Relaxed structures: Ti2CO

In Ti2CO, every C atom was replaced by Si or Ge. Each began in the structure of Ti2CO, and the atoms and the lattice relaxed within its symmetry.

Ti2CO (R3m), relaxed in LDA+U (VASP):
{"group": "R3m", "cell": {"a": 2.978, "c": 15.761}, "sites": [["C", "3a", 0, 0, 0.4106], ["O", "3a", 0, 0, 0.238], ["Ti", "3a", 0, 0, 0.8171], ["Ti", "3a", 0, 0, 0.9996]]}

Ti2CO (R3m), relaxed in N12 (VASP):
{"group": "R3m", "cell": {"a": 2.937, "c": 15.555}, "sites": [["C", "3a", 0, 0, 0.5899], ["O", "3a", 0, 0, 0.7611], ["Ti", "3a", 0, 0, 0.0004], ["Ti", "3a", 0, 0, 0.1834]]}

Ti2CO (R3m), relaxed in r2SCAN+D3(BJ) (our DFT code):
{"group": "R3m", "cell": {"a": 2.961, "c": 15.649}, "sites": [["C", "3a", 0, 0, 0.4107], ["O", "3a", 0, 0, 0.2385], ["Ti", "3a", 0, 0, 0.8164], ["Ti", "3a", 0, 0, 0.9997]]}

Ti2CO (R3m), relaxed in HSE06 (our DFT code):
{"group": "R3m", "cell": {"a": 2.96, "c": 15.646}, "sites": [["C", "3a", 0, 0, 0.4109], ["O", "3a", 0, 0, 0.2382], ["Ti", "3a", 0, 0, 0.0003], ["Ti", "3a", 0, 0, 0.8159]]}

Ti2CO (R3m), relaxed in HSE12 (our DFT code):
{"group": "R3m", "cell": {"a": 2.955, "c": 15.615}, "sites": [["C", "3a", 0, 0, 0.5889], ["O", "3a", 0, 0, 0.762], ["Ti", "3a", 0, 0, 0.1842], ["Ti", "3a", 0, 0, 0.9996]]}

Ti2SiO (R3m), relaxed in PBEsol (our DFT code):
{"group": "R3m", "cell": {"a": 2.803, "c": 21.119}, "sites": [["O", "3a", 0, 0, 0.7585], ["Si", "3a", 0, 0, 0.5918], ["Ti", "3a", 0, 0, 0.0264], ["Ti", "3a", 0, 0, 0.158]]}

Ti2SiO (R3m), relaxed in LDA+U (VASP):
{"group": "R3m", "cell": {"a": 2.829, "c": 21.294}, "sites": [["O", "3a", 0, 0, 0.2412], ["Si", "3a", 0, 0, 0.4084], ["Ti", "3a", 0, 0, 0.8417], ["Ti", "3a", 0, 0, 0.974]]}

Ti2SiO (R3m), relaxed in N12 (VASP):
{"group": "R3m", "cell": {"a": 2.803, "c": 20.969}, "sites": [["O", "3a", 0, 0, 0.2415], ["Si", "3a", 0, 0, 0.4081], ["Ti", "3a", 0, 0, 0.8419], ["Ti", "3a", 0, 0, 0.9737]]}

Ti2SiO (R3m), relaxed in r2SCAN+D3(BJ) (our DFT code):
{"group": "R3m", "cell": {"a": 2.798, "c": 21.202}, "sites": [["O", "3a", 0, 0, 0.2412], ["Si", "3a", 0, 0, 0.4085], ["Ti", "3a", 0, 0, 0.8415], ["Ti", "3a", 0, 0, 0.9741]]}

Ti2SiO (R3m), relaxed in HSE06 (our DFT code):
{"group": "R3m", "cell": {"a": 2.803, "c": 21.29}, "sites": [["O", "3a", 0, 0, 0.2411], ["Si", "3a", 0, 0, 0.4087], ["Ti", "3a", 0, 0, 0.8417], ["Ti", "3a", 0, 0, 0.9738]]}

Ti2SiO (R3m), relaxed in HSE12 (our DFT code):
{"group": "R3m", "cell": {"a": 2.796, "c": 21.275}, "sites": [["O", "3a", 0, 0, 0.2411], ["Si", "3a", 0, 0, 0.4088], ["Ti", "3a", 0, 0, 0.8416], ["Ti", "3a", 0, 0, 0.9738]]}

Ti2GeO (R3m), relaxed in PBEsol (our DFT code):
{"group": "R3m", "cell": {"a": 2.854, "c": 21.201}, "sites": [["Ge", "3a", 0, 0, 0.4081], ["O", "3a", 0, 0, 0.2416], ["Ti", "3a", 0, 0, 0.843], ["Ti", "3a", 0, 0, 0.9726]]}

Ti2GeO (R3m), relaxed in LDA+U (VASP):
{"group": "R3m", "cell": {"a": 2.871, "c": 21.398}, "sites": [["Ge", "3a", 0, 0, 0.5918], ["O", "3a", 0, 0, 0.7585], ["Ti", "3a", 0, 0, 0.0269], ["Ti", "3a", 0, 0, 0.1575]]}

Ti2GeO (R3m), relaxed in N12 (VASP):
{"group": "R3m", "cell": {"a": 2.849, "c": 21.103}, "sites": [["Ge", "3a", 0, 0, 0.5919], ["O", "3a", 0, 0, 0.7585], ["Ti", "3a", 0, 0, 0.0274], ["Ti", "3a", 0, 0, 0.1569]]}

Ti2GeO (R3m), relaxed in r2SCAN+D3(BJ) (our DFT code):
{"group": "R3m", "cell": {"a": 2.851, "c": 21.319}, "sites": [["Ge", "3a", 0, 0, 0.4083], ["O", "3a", 0, 0, 0.2414], ["Ti", "3a", 0, 0, 0.8425], ["Ti", "3a", 0, 0, 0.973]]}

Ti2GeO (R3m), relaxed in HSE06 (our DFT code):
{"group": "R3m", "cell": {"a": 2.849, "c": 21.466}, "sites": [["Ge", "3a", 0, 0, 0.5915], ["O", "3a", 0, 0, 0.7585], ["Ti", "3a", 0, 0, 0.0274], ["Ti", "3a", 0, 0, 0.1573]]}

Ti2GeO (R3m), relaxed in HSE12 (our DFT code):
{"group": "R3m", "cell": {"a": 2.841, "c": 21.458}, "sites": [["Ge", "3a", 0, 0, 0.4086], ["O", "3a", 0, 0, 0.2415], ["Ti", "3a", 0, 0, 0.8426], ["Ti", "3a", 0, 0, 0.9727]]}
